Crystal record: V4AlSe8 (F-43m)

This crystal was derived from V4AlS8 (F-43m) by replacing S by Se.

We optimised the atoms and lattice with plane-wave PBE in VASP, keeping the symmetry. We then ran r2SCAN (GPAW) on the result. For comparison we relaxed it with the machine-learned potential SevenNet-0.

Computing times, on virtual CPUs of a shared server
Method | k-points | One run
PBE (VASP) | 6×6×6 | not given
r2SCAN (GPAW) | 6×6×6 | 4.3 min on 8 CPUs
HSE06 (VASP) | 3×3×3 | not given
SevenNet-0 | n/a | under 1 s on 1 CPU
One run is the wall time to compute the 13-atom cell from scratch, at fixed geometry with those k-points, plus any analysis of its bands, orbitals and charges, which differs between methods.

The density of states is a broadened average over interpolated bands, and can be 20% or more from the value at the Fermi level itself. Bulk V4AlSe8 was computed with parallel spins. At its relaxed geometry under PBE, one antiparallel start ends about 65 meV per magnetic atom higher, and no other order was tried.

data_V4AlSe8
_symmetry_space_group_name_H-M 'F-43m'
_symmetry_Int_Tables_number 216
_cell_length_a 10.23
_cell_length_b 10.23
_cell_length_c 10.23
_cell_angle_alpha 90
_cell_angle_beta 90
_cell_angle_gamma 90
loop_
_atom_site_label
_atom_site_fract_x
_atom_site_fract_y
_atom_site_fract_z
Al1 0 0 0
Se1 0.1312 0.1312 0.6312
Se2 0.1365 0.1365 0.1365
V1 0.1038 0.1038 0.3962

Property | Method and value
Formation energy (eV/atom) | PBE gives −0.778, SevenNet-0 gives −0.787
Spin moment per atom (μB) | PBE gives 0.38, r2SCAN gives 0.44
Volume per atom (Å³) | PBE gives 20.59, SevenNet-0 gives 20.91
Bulk modulus (GPa) | SevenNet-0 gives 54
Density of states within 0.4 eV of E_F (states/eV per atom) | PBE gives 0.37, r2SCAN gives 0.32

It has no band gap in PBE, and the states at the Fermi level are mainly V d.

At 0 K, SevenNet-0 finds no imaginary vibration at the zone centre.